Relaxed structures: NbMoSn4

In NbMoSn4, one Sn atom in 16 was replaced by Sb, Pb or Bi. All runs used one cell of 24 atoms, in which the atoms and the lattice relaxed.

NbMoSn4 (I4/mcm), relaxed in PBEsol:
{"group": "I4/mcm", "cell": {"a": 6.766, "c": 11.18}, "sites": [["Mo", "4a", 0, 0, 0.25], ["Nb", "4c", 0, 0, 0], ["Sn", "16l", 0.1551, 0.3449, 0.3657]]}

NbMoSn4 (I4/mcm), relaxed in HSE06:
{"group": "I4/mcm", "cell": {"a": 6.795, "c": 11.174}, "sites": [["Mo", "4a", 0, 0, 0.25], ["Nb", "4c", 0, 0, 0], ["Sn", "16l", 0.1548, 0.3452, 0.3656]]}

Sb substituting for Sn in NbMoSn4 (I4/mcm), 1 in 16, relaxed in r2SCAN:
24
Lattice="-6.8218 -0.0118 0.0001 -0.0118 -6.8218 0.0001 -0.0002 -0.0002 11.2508" pbc="T T T"
Nb -3.426 -3.394 0.001
Nb -6.799 -0.021 0.001
Sn -4.459 -5.773 1.508
Sn -1.086 -4.491 1.503
Sb -5.798 -2.393 1.484
Sn -2.356 -1.043 1.508
Mo -3.427 -3.399 2.812
Mo -6.804 -0.022 2.812
Sn -2.364 -5.769 4.124
Sn -5.78 -4.474 4.131
Sn -1.057 -2.363 4.13
Sn -4.443 -1.038 4.131
Nb -3.419 -3.414 5.625
Nb -6.819 -0.014 5.625
Sn -2.368 -5.773 7.14
Sn -5.774 -4.479 7.136
Sn -1.062 -2.357 7.136
Sn -4.457 -1.052 7.138
Mo -3.418 -3.415 8.444
Mo -6.82 -0.013 8.444
Sn -4.469 -5.774 9.747
Sn -1.066 -4.471 9.745
Sn -5.795 -2.389 9.694
Sn -2.358 -1.052 9.746

Sb substituting for Sn in NbMoSn4 (I4/mcm), 1 in 16, relaxed in PBEsol:
24
Lattice="-6.7594 -0.0112 0.0009 -0.0112 -6.7594 0.0009 -0.0015 -0.0015 11.1908" pbc="T T T"
Nb -3.396 -3.362 0.001
Nb -6.737 -0.022 0.001
Sn -4.425 -5.716 1.5
Sn -1.08 -4.454 1.497
Sb -5.742 -2.368 1.489
Sn -2.33 -1.039 1.5
Mo -3.397 -3.369 2.797
Mo -6.743 -0.023 2.797
Sn -2.337 -5.711 4.101
Sn -5.719 -4.441 4.107
Sn -1.055 -2.334 4.106
Sn -4.41 -1.036 4.108
Nb -3.388 -3.384 5.596
Nb -6.758 -0.014 5.596
Sn -2.343 -5.717 7.101
Sn -5.718 -4.441 7.099
Sn -1.056 -2.333 7.098
Sn -4.422 -1.048 7.1
Mo -3.387 -3.384 8.398
Mo -6.758 -0.013 8.398
Sn -5.733 -2.359 9.649
Sn -4.434 -5.716 9.694
Sn -1.063 -4.437 9.696
Sn -2.331 -1.049 9.693

Sb substituting for Sn in NbMoSn4 (I4/mcm), 1 in 16, relaxed in HSE06:
24
Lattice="-6.7832 -0.0103 0.0005 -0.0103 -6.7832 0.0005 -0.0009 -0.0009 11.1918" pbc="T T T"
Nb -3.406 -3.374 0.001
Nb -6.76 -0.019 0.001
Sn -4.435 -5.738 1.501
Sn -1.076 -4.463 1.496
Sb -5.764 -2.377 1.481
Sn -2.342 -1.039 1.5
Mo -3.408 -3.38 2.797
Mo -6.767 -0.022 2.797
Sn -2.348 -5.735 4.1
Sn -5.745 -4.45 4.108
Sn -1.053 -2.349 4.108
Sn -4.422 -1.035 4.107
Nb -3.399 -3.395 5.596
Nb -6.781 -0.013 5.596
Sn -2.352 -5.739 7.104
Sn -5.739 -4.456 7.1
Sn -1.059 -2.342 7.099
Sn -4.434 -1.047 7.103
Mo -3.399 -3.395 8.4
Mo -6.781 -0.012 8.4
Sn -5.758 -2.372 9.646
Sn -4.446 -5.738 9.695
Sn -1.061 -4.448 9.692
Sn -2.341 -1.049 9.694

Pb substituting for Sn in NbMoSn4 (I4/mcm), 1 in 16, relaxed in r2SCAN:
24
Lattice="-6.8447 0.0087 0.0037 0.0087 -6.8447 0.0037 -0.006 -0.006 11.2536" pbc="T T T"
Sn -4.477 -5.793 1.523
Sn -1.111 -4.538 1.515
Pb -5.8 -2.373 1.487
Sn -2.375 -1.059 1.519
Mo -0.005 -6.833 2.833
Mo -3.406 -3.432 2.833
Sn -2.365 -5.792 4.141
Sn -5.787 -4.47 4.128
Sn -1.052 -2.369 4.125
Sn -4.479 -1.052 4.129
Nb -6.838 -6.836 5.634
Nb -3.418 -3.42 5.631
Sn -5.779 -4.472 7.144
Sn -1.054 -2.361 7.14
Sn -4.472 -1.045 7.138
Sn -2.354 -5.781 7.151
Mo -6.837 -6.831 8.448
Mo -3.413 -3.419 8.445
Sn -4.47 -5.788 9.75
Sn -1.039 -4.466 9.742
Sn -5.779 -2.352 9.701
Sn -2.37 -1.052 9.746
Nb -0.008 -6.833 11.244
Nb -3.407 -3.435 11.244

Pb substituting for Sn in NbMoSn4 (I4/mcm), 1 in 16, relaxed in PBEsol:
24
Lattice="-6.78 0.0087 0.0038 0.0087 -6.78 0.0038 -0.0062 -0.0062 11.198" pbc="T T T"
Sn -4.441 -5.732 1.515
Sn -1.105 -4.5 1.509
Pb -5.742 -2.348 1.483
Sn -2.346 -1.055 1.511
Mo -0.004 -6.769 2.819
Mo -3.375 -3.399 2.819
Sn -2.34 -5.734 4.12
Sn -5.727 -4.433 4.108
Sn -1.048 -2.342 4.104
Sn -4.443 -1.048 4.107
Nb -6.773 -6.771 5.608
Nb -3.385 -3.387 5.604
Sn -2.327 -5.722 7.115
Sn -5.719 -4.434 7.109
Sn -1.049 -2.334 7.105
Sn -4.434 -1.039 7.102
Mo -6.772 -6.766 8.406
Mo -3.38 -3.387 8.402
Sn -4.434 -5.726 9.701
Sn -1.035 -4.429 9.693
Sn -5.717 -2.322 9.657
Sn -2.341 -1.048 9.697
Nb -0.007 -6.77 11.189
Nb -3.375 -3.402 11.189

Pb substituting for Sn in NbMoSn4 (I4/mcm), 1 in 16, relaxed in HSE06:
24
Lattice="-6.8069 0.0073 0.0037 0.0073 -6.8069 0.0037 -0.006 -0.006 11.193" pbc="T T T"
Sn -4.455 -5.759 1.516
Sn -1.11 -4.517 1.507
Pb -5.757 -2.35 1.48
Sn -2.36 -1.055 1.512
Mo -0.005 -6.797 2.818
Mo -3.389 -3.412 2.818
Sn -2.349 -5.756 4.12
Sn -5.755 -4.448 4.102
Sn -1.049 -2.355 4.098
Sn -4.458 -1.051 4.108
Nb -6.802 -6.8 5.603
Nb -3.4 -3.402 5.599
Sn -2.34 -5.747 7.113
Sn -5.744 -4.453 7.105
Sn -1.053 -2.344 7.101
Sn -4.451 -1.044 7.101
Mo -6.801 -6.795 8.404
Mo -3.395 -3.401 8.4
Sn -4.449 -5.754 9.697
Sn -1.038 -4.445 9.689
Sn -5.746 -2.338 9.65
Sn -2.355 -1.05 9.694
Nb -0.009 -6.797 11.183
Nb -3.39 -3.416 11.183

Bi substituting for Sn in NbMoSn4 (I4/mcm), 1 in 16, relaxed in r2SCAN:
24
Lattice="-6.8435 0.0009 0.0041 0.0009 -6.8435 0.0041 -0.0068 -0.0068 11.2637" pbc="T T T"
Sn -4.474 -5.794 1.52
Sn -1.152 -4.574 1.508
Bi -5.849 -2.427 1.477
Sn -2.373 -1.053 1.515
Mo -6.842 -6.837 2.839
Mo -3.415 -3.421 2.835
Sn -1.06 -2.366 4.146
Sn -4.464 -1.041 4.139
Sn -2.368 -5.79 4.155
Sn -5.787 -4.481 4.15
Nb -6.841 -6.842 5.641
Nb -3.421 -3.42 5.637
Sn -1.057 -2.36 7.148
Sn -4.46 -1.037 7.143
Sn -2.361 -5.783 7.16
Sn -5.781 -4.478 7.152
Mo -6.84 -6.836 8.46
Mo -3.415 -3.418 8.456
Sn -5.788 -2.366 9.676
Sn -4.474 -5.784 9.763
Sn -1.047 -4.469 9.75
Sn -2.363 -1.052 9.759
Nb -6.841 -6.835 11.258
Nb -3.414 -3.42 11.254

Bi substituting for Sn in NbMoSn4 (I4/mcm), 1 in 16, relaxed in PBEsol:
24
Lattice="-6.7791 0.0014 0.0051 0.0014 -6.7791 0.0051 -0.0084 -0.0084 11.204" pbc="T T T"
Sn -4.439 -5.734 1.513
Sn -1.147 -4.537 1.503
Bi -5.794 -2.404 1.479
Sn -2.346 -1.05 1.508
Mo -6.778 -6.774 2.826
Mo -3.385 -3.389 2.821
Sn -2.345 -5.735 4.133
Sn -5.729 -4.444 4.127
Sn -1.055 -2.34 4.122
Sn -4.428 -1.038 4.115
Nb -6.777 -6.777 5.613
Nb -3.388 -3.388 5.608
Sn -2.332 -5.722 7.123
Sn -5.721 -4.44 7.115
Sn -1.051 -2.332 7.11
Sn -4.425 -1.035 7.105
Mo -6.775 -6.771 8.417
Mo -3.382 -3.386 8.411
Sn -5.727 -2.337 9.634
Sn -4.434 -5.727 9.712
Sn -1.038 -4.428 9.702
Sn -2.338 -1.045 9.706
Nb -6.777 -6.773 11.198
Nb -3.384 -3.388 11.193

Bi substituting for Sn in NbMoSn4 (I4/mcm), 1 in 16, relaxed in HSE06:
24
Lattice="-6.8043 0.0017 0.0048 0.0017 -6.8043 0.0048 -0.0078 -0.0078 11.2014" pbc="T T T"
Sn -4.45 -5.759 1.513
Sn -1.14 -4.543 1.504
Bi -5.813 -2.41 1.472
Sn -2.358 -1.049 1.508
Mo -6.802 -6.799 2.825
Mo -3.398 -3.401 2.82
Sn -2.353 -5.756 4.131
Sn -5.754 -4.457 4.126
Sn -1.056 -2.353 4.121
Sn -4.441 -1.038 4.114
Nb -6.802 -6.803 5.61
Nb -3.402 -3.4 5.605
Sn -2.344 -5.747 7.123
Sn -5.743 -4.458 7.113
Sn -1.057 -2.342 7.108
Sn -4.438 -1.035 7.106
Mo -6.8 -6.798 8.417
Mo -3.397 -3.399 8.412
Sn -5.754 -2.351 9.626
Sn -4.45 -5.748 9.71
Sn -1.042 -4.445 9.697
Sn -2.347 -1.049 9.706
Nb -6.801 -6.797 11.196
Nb -3.395 -3.4 11.191
